Relaxed structures: Al6P5Sb

Films of Al6P5Sb with (100) faces were cut to different thicknesses. Each has the bulk's composition, and bare surfaces. Indices refer to the conventional cell of the ordered crystal (C2). The in-plane lattice was held at the bulk's, and all atoms relaxed.

Al6P5Sb (C2), relaxed in r2SCAN+D3(BJ):
{"group": "C2", "cell": {"a": 12.436, "b": 5.562, "c": 7.879, "beta": 108.41}, "sites": [["Al", "4c", 0.0016, 0.3511, 0.7674], ["Al", "4c", 0.1679, 0.8383, 0.0821], ["Al", "4c", 0.1787, 0.8101, 0.5907], ["P", "2a", 0, 0.0832, 0], ["P", "4c", 0.1669, 0.5836, 0.327], ["P", "4c", 0.1693, 0.5846, 0.8408], ["Sb", "2b", 0, 0.0813, 0.5]]}

The (100) surface of Al6P5Sb (C2), 5.9 Å film, relaxed in HSE06:
12
Lattice="7.9065 0 0 0 5.5818 0 0 0 17.2298" pbc="T T F"
P 0.076 0.468 6.472
P 3.861 0.468 6.472
Al 5.922 1.467 6.929
Al 1.968 1.72 6.993
P 1.968 3.448 8.615
Sb 5.922 3.464 8.615
Al 0.147 4.98 8.615
Al 3.79 4.98 8.615
Al 1.968 1.72 10.237
Al 5.922 1.467 10.301
P 0.076 0.468 10.758
P 3.861 0.468 10.758

The (100) surface of Al6P5Sb (C2), 5.9 Å film, relaxed in PBEsol:
12
Lattice="7.8998 0 0 0 5.5741 0 0 0 17.2298" pbc="T T F"
P 0.078 0.454 6.452
P 3.856 0.453 6.452
Al 5.917 1.438 6.973
Al 1.967 1.703 7.02
P 1.967 3.452 8.615
Sb 5.917 3.479 8.615
Al 0.166 5.028 8.615
Al 3.768 5.028 8.615
Al 1.967 1.703 10.21
Al 5.917 1.438 10.256
P 0.078 0.453 10.778
P 3.856 0.454 10.778

The (100) surface of Al6P5Sb (C2), 5.9 Å film, relaxed in r2SCAN:
12
Lattice="7.9125 0 0 0 5.5885 0 0 0 17.2298" pbc="T T F"
P 0.075 0.471 6.474
P 3.865 0.471 6.474
Al 5.926 1.47 6.92
Al 1.97 1.723 6.987
P 1.97 3.451 8.615
Sb 5.926 3.463 8.615
Al 0.147 4.982 8.615
Al 3.793 4.982 8.615
Al 1.97 1.723 10.242
Al 5.926 1.47 10.31
P 0.075 0.471 10.756
P 3.865 0.471 10.756

The (100) surface of Al6P5Sb (C2), 5.9 Å film, relaxed in r2SCAN+D3(BJ):
12
Lattice="7.8797 0 0 0 5.56 0 0 0 17.2298" pbc="T T F"
P 0.075 0.463 6.469
P 3.849 0.463 6.469
Al 5.902 1.463 6.917
Al 1.962 1.718 6.983
P 1.962 3.433 8.615
Sb 5.902 3.446 8.615
Al 0.146 4.963 8.615
Al 3.777 4.963 8.615
Al 1.962 1.718 10.246
Al 5.902 1.463 10.313
P 0.075 0.463 10.761
P 3.849 0.463 10.761

The (100) surface of Al6P5Sb (C2), 11.8 Å film, relaxed in HSE06:
24
Lattice="7.9065 0 0 0 5.5818 0 0 0 23.1427" pbc="T T F"
P 0.092 0.413 6.455
P 3.84 0.412 6.471
Al 5.921 1.346 6.97
Al 1.964 1.645 7.086
Al 3.794 4.844 8.533
Al 0.138 4.866 8.529
Sb 5.926 3.363 8.573
P 1.958 3.357 8.696
P 0.031 0.539 10.579
P 3.9 0.547 10.562
Al 5.91 1.83 10.719
Al 1.976 1.956 10.667
Al 7.902 4.621 12.423
Al 3.93 4.747 12.476
P 2.005 3.338 12.581
P 5.874 3.33 12.563
P 3.947 0.566 14.446
Sb 7.886 0.572 14.57
Al 2.111 2.053 14.609
Al 5.768 2.075 14.614
Al 3.942 4.436 16.057
Al 7.891 4.136 16.172
P 2.065 3.203 16.672
P 5.813 3.204 16.687

The (100) surface of Al6P5Sb (C2), 11.8 Å film, relaxed in PBEsol:
24
Lattice="7.8998 0 0 0 5.5741 0 0 0 23.1427" pbc="T T F"
P 0.097 0.399 6.445
P 3.832 0.399 6.46
Al 5.917 1.32 7.002
Al 1.961 1.636 7.107
Al 3.784 4.845 8.533
Al 0.144 4.872 8.531
Sb 5.922 3.367 8.575
P 1.955 3.356 8.71
P 0.032 0.545 10.58
P 3.896 0.554 10.556
Al 5.906 1.831 10.722
Al 1.973 1.959 10.675
Al 7.894 4.618 12.421
Al 3.927 4.746 12.468
P 2.004 3.341 12.587
P 5.868 3.332 12.562
P 3.946 0.569 14.432
Sb 7.878 0.58 14.568
Al 2.116 2.058 14.61
Al 5.757 2.085 14.611
Al 3.939 4.423 16.036
Al 7.883 4.107 16.141
P 2.068 3.186 16.682
P 5.803 3.187 16.698

The (100) surface of Al6P5Sb (C2), 11.8 Å film, relaxed in r2SCAN:
24
Lattice="7.9125 0 0 0 5.5885 0 0 0 23.1427" pbc="T T F"
P 0.09 0.416 6.458
P 3.845 0.415 6.473
Al 5.926 1.351 6.959
Al 1.965 1.648 7.075
Al 3.797 4.848 8.534
Al 0.137 4.869 8.529
Sb 5.93 3.364 8.567
P 1.96 3.359 8.69
P 0.031 0.54 10.581
P 3.903 0.548 10.564
Al 5.914 1.831 10.718
Al 1.977 1.959 10.664
Al 7.908 4.625 12.424
Al 3.933 4.753 12.479
P 2.007 3.342 12.578
P 5.879 3.334 12.562
P 3.95 0.565 14.453
Sb 7.892 0.57 14.576
Al 2.113 2.054 14.608
Al 5.773 2.075 14.613
Al 3.945 4.442 16.067
Al 7.897 4.145 16.183
P 2.065 3.209 16.669
P 5.82 3.21 16.685

The (100) surface of Al6P5Sb (C2), 11.8 Å film, relaxed in r2SCAN+D3(BJ):
24
Lattice="7.8797 0 0 0 5.56 0 0 0 23.1427" pbc="T T F"
P 0.091 0.408 6.459
P 3.828 0.407 6.475
Al 5.901 1.343 6.967
Al 1.957 1.642 7.082
Al 0.137 4.849 8.535
Al 3.781 4.827 8.54
Sb 5.906 3.347 8.58
P 1.952 3.342 8.701
P 0.031 0.539 10.582
P 3.886 0.546 10.565
Al 5.89 1.821 10.724
Al 1.969 1.95 10.669
Al 7.875 4.601 12.418
Al 3.916 4.73 12.474
P 1.999 3.326 12.578
P 5.854 3.319 12.561
P 3.934 0.562 14.441
Sb 7.859 0.567 14.563
Al 2.105 2.047 14.603
Al 5.748 2.069 14.608
Al 3.929 4.422 16.061
Al 7.864 4.123 16.175
P 2.058 3.187 16.667
P 5.794 3.188 16.683

The (100) surface of Al6P5Sb (C2), 17.7 Å film, relaxed in HSE06:
36
Lattice="7.9065 0 0 0 5.5818 0 0 0 29.0557" pbc="T T F"
P 0.091 0.386 6.445
P 3.839 0.379 6.481
Al 5.921 1.317 6.964
Al 1.962 1.618 7.079
Al 0.137 4.842 8.52
Al 3.794 4.815 8.548
Sb 5.926 3.337 8.561
P 1.956 3.33 8.687
P 0.03 0.512 10.57
P 3.901 0.513 10.583
Al 5.906 1.801 10.703
Al 1.98 1.925 10.651
Al 7.9 4.58 12.407
P 2.012 3.325 12.549
P 5.865 3.313 12.538
Al 3.929 4.74 12.529
P 3.937 0.52 14.528
Sb 7.89 0.507 14.528
Al 2.091 2.012 14.526
Al 5.783 2.012 14.53
P 2.009 3.313 16.517
P 5.862 3.325 16.506
Al 3.945 4.74 16.527
Al 7.881 4.58 16.649
Al 1.968 1.801 18.353
Al 5.894 1.925 18.405
P 3.973 0.513 18.472
P 7.844 0.512 18.486
P 5.918 3.33 20.368
Sb 1.948 3.337 20.495
Al 4.08 4.815 20.508
Al 7.737 4.842 20.535
Al 5.912 1.618 21.977
Al 1.953 1.317 22.092
P 4.035 0.379 22.575
P 7.782 0.386 22.611

The (100) surface of Al6P5Sb (C2), 17.7 Å film, relaxed in PBEsol:
36
Lattice="7.8998 0 0 0 5.5741 0 0 0 29.0557" pbc="T T F"
P 0.098 0.37 6.437
P 3.832 0.363 6.477
Al 5.918 1.288 6.998
Al 1.96 1.607 7.103
Al 0.144 4.847 8.527
Sb 5.924 3.34 8.563
Al 3.785 4.814 8.554
P 1.953 3.327 8.705
P 0.031 0.517 10.576
P 3.898 0.516 10.585
Al 5.902 1.801 10.706
Al 1.979 1.925 10.662
Al 7.893 4.573 12.406
P 5.858 3.314 12.538
Al 3.927 4.741 12.53
P 2.013 3.327 12.556
P 3.934 0.521 14.528
Sb 7.884 0.508 14.528
Al 2.092 2.015 14.529
Al 5.776 2.015 14.527
P 2.009 3.314 16.517
P 5.854 3.327 16.499
Al 3.941 4.741 16.526
Al 7.874 4.573 16.65
Al 1.965 1.801 18.349
Al 5.888 1.925 18.394
P 3.969 0.516 18.471
P 7.836 0.517 18.48
P 5.914 3.327 20.35
Sb 1.943 3.34 20.492
Al 4.082 4.814 20.501
Al 7.723 4.847 20.529
Al 5.907 1.607 21.952
Al 1.949 1.288 22.057
P 4.036 0.363 22.578
P 7.769 0.37 22.619

The (100) surface of Al6P5Sb (C2), 17.7 Å film, relaxed in r2SCAN:
36
Lattice="7.9125 0 0 0 5.5885 0 0 0 29.0557" pbc="T T F"
P 0.09 0.39 6.444
P 3.844 0.382 6.481
Al 5.925 1.322 6.951
Al 1.964 1.621 7.067
Al 0.137 4.845 8.518
Al 3.797 4.82 8.546
Sb 5.93 3.338 8.554
P 1.958 3.332 8.68
P 0.03 0.513 10.568
P 3.904 0.514 10.583
Al 1.981 1.927 10.647
Al 5.91 1.802 10.701
Al 7.906 4.586 12.406
P 2.013 3.329 12.547
P 5.87 3.317 12.537
Al 3.932 4.745 12.528
P 3.94 0.521 14.528
Sb 7.896 0.508 14.528
Al 2.093 2.015 14.526
Al 5.787 2.015 14.53
P 2.01 3.317 16.519
P 5.867 3.329 16.508
Al 3.948 4.745 16.528
Al 7.886 4.586 16.65
Al 1.97 1.802 18.355
Al 5.899 1.927 18.408
P 3.976 0.514 18.473
P 7.85 0.513 18.487
P 5.922 3.332 20.376
Sb 1.949 3.338 20.502
Al 4.083 4.82 20.51
Al 7.743 4.845 20.538
Al 5.916 1.621 21.989
Al 1.955 1.322 22.104
P 4.036 0.382 22.575
P 7.79 0.39 22.611

The (100) surface of Al6P5Sb (C2), 17.7 Å film, relaxed in r2SCAN+D3(BJ):
36
Lattice="7.8797 0 0 0 5.56 0 0 0 29.0557" pbc="T T F"
P 0.09 0.381 6.458
P 3.826 0.374 6.495
Al 5.9 1.314 6.97
Al 1.955 1.615 7.084
Al 0.136 4.825 8.536
Sb 5.906 3.32 8.578
Al 3.78 4.798 8.563
P 1.949 3.314 8.702
P 0.03 0.511 10.582
P 3.887 0.511 10.596
Al 5.885 1.792 10.718
Al 1.973 1.918 10.662
Al 7.873 4.562 12.412
P 5.845 3.302 12.545
Al 3.915 4.723 12.535
P 2.006 3.312 12.555
P 3.924 0.517 14.528
Sb 7.864 0.505 14.528
Al 2.085 2.006 14.526
Al 5.762 2.006 14.53
P 2.003 3.302 16.511
P 5.842 3.312 16.5
Al 3.932 4.723 16.521
Al 7.854 4.562 16.643
Al 1.962 1.792 18.338
Al 5.875 1.918 18.394
P 3.961 0.511 18.46
P 7.817 0.511 18.473
P 5.898 3.314 20.354
Sb 1.942 3.32 20.478
Al 4.067 4.798 20.492
Al 7.711 4.825 20.52
Al 5.893 1.615 21.972
Al 1.947 1.314 22.085
P 4.021 0.374 22.561
P 7.757 0.381 22.598
